Relaxed structures: Pb3SSe2

Films of Pb3SSe2 with (11-20) faces were cut to different thicknesses. Each has the bulk's composition, and bare surfaces. Indices refer to the conventional cell of the ordered crystal (P-3m1). On the cubic axes of the simpler crystal in which S and Se aren't told apart, (11-20) is of the type {110}. The in-plane lattice was held at the bulk's, and all atoms relaxed.

The (11-20) surface of Pb3SSe2 (P-3m1), 4.3 Å film, relaxed in PBE (Quantum ESPRESSO):
12
Lattice="10.6463 0 0 0 7.5217 0 0 0 15.1698" pbc="T T F"
Pb 7.052 1.344 6.584
Pb 0 3.761 6.644
Pb 3.594 6.178 6.584
Se 1.811 1.225 6.696
Se 8.835 6.297 6.696
S 5.323 3.761 6.956
S 5.323 0 8.214
Pb 0 0 8.525
Se 8.835 2.536 8.474
Se 1.811 4.986 8.474
Pb 3.594 2.417 8.586
Pb 7.052 5.104 8.586

The (11-20) surface of Pb3SSe2 (P-3m1), 6.5 Å film, relaxed in PBE (Quantum ESPRESSO):
18
Lattice="10.6463 0 0 0 7.5217 0 0 0 17.3397" pbc="T T F"
Se 1.722 1.288 6.536
Se 8.924 6.234 6.536
Pb 0 3.761 6.577
Pb 6.855 1.457 6.651
S 5.323 3.761 6.703
Pb 3.792 6.065 6.651
Pb 0 0 8.67
S 5.323 0 8.67
Pb 3.408 2.374 8.67
Se 8.785 2.496 8.67
Se 1.861 5.025 8.67
Pb 7.238 5.148 8.67
S 5.323 3.761 10.637
Pb 6.855 1.457 10.689
Pb 3.792 6.065 10.689
Se 1.722 1.288 10.804
Pb 0 3.761 10.762
Se 8.924 6.234 10.804

The (11-20) surface of Pb3SSe2 (P-3m1), 8.7 Å film, relaxed in PBE (Quantum ESPRESSO):
24
Lattice="10.6463 0 0 0 7.5217 0 0 0 19.5095" pbc="T T F"
Se 1.824 1.243 6.498
Pb 7.007 1.315 6.532
Pb 0 3.761 6.517
Pb 3.639 6.206 6.532
Se 8.822 6.279 6.498
S 5.323 3.761 6.734
S 5.323 0 8.266
Pb 0 0 8.365
Pb 3.581 2.447 8.439
Se 8.851 2.53 8.391
Se 1.795 4.992 8.391
Pb 7.065 5.075 8.439
Se 1.795 1.231 11.118
Pb 7.065 1.314 11.071
Pb 0 3.761 11.145
Pb 3.581 6.208 11.071
Se 8.851 6.291 11.118
S 5.323 3.761 11.243
S 5.323 0 12.775
Pb 0 0 12.992
Pb 3.639 2.446 12.977
Se 8.822 2.518 13.011
Se 1.824 5.004 13.011
Pb 7.007 5.076 12.977
